NbTi2Si6 (C222)

NbTi2Si6 was built from NbV2Si6 (C222; itself made from VSi2 by substitution) by replacing V by Ti.

Structure relaxed by PBE in the program Quantum ESPRESSO. Relaxed separately: the machine-learned potential MACE-MPA-0.

Computing times, on virtual CPUs of a shared server
Method | k-points | One run
PBE (Quantum ESPRESSO) | 8×8×5 | 2 min on 6 CPUs
revTPSS (VASP) | 8×8×5 | not given
MACE-MPA-0 | n/a | under 1 s on 1 CPU
One run is the wall time to compute the 9-atom cell from scratch, at fixed geometry with those k-points, plus any analysis of its bands, orbitals and charges, which differs between methods.

The density of states is a broadened average over interpolated bands, and can be 20% or more from the value at the Fermi level itself.

The crystal is orthorhombic (C222). Its primitive cell in extended XYZ format, in Å:
9
Lattice="2.3824 -4.1121 0 2.3824 4.1121 0 0 0 6.5993" pbc="T T T"
Si 1.134 -0.666 5.515
Si 1.134 0.666 1.084
Si 2.382 2.764 3.3
Si 3.63 0.666 5.515
Si 3.63 -0.666 1.084
Si 2.382 -2.764 3.3
Ti 1.191 -2.056 1.104
Ti 1.191 2.056 5.496
Nb 2.382 0 3.3

Property | PBE | MACE-MPA-0
Formation energy (eV/atom) | −0.561 | −0.569
Volume per atom (Å³) | 14.37 | 14.27
Bulk modulus (GPa) | n/a | 191
Density of states at E_F (states/eV per atom) | 0.31 | n/a

It has no band gap in PBE, and the states at the Fermi level are mainly Ti d and Si p.

At 0 K, MACE-MPA-0 finds no imaginary vibration in a supercell of 72 atoms.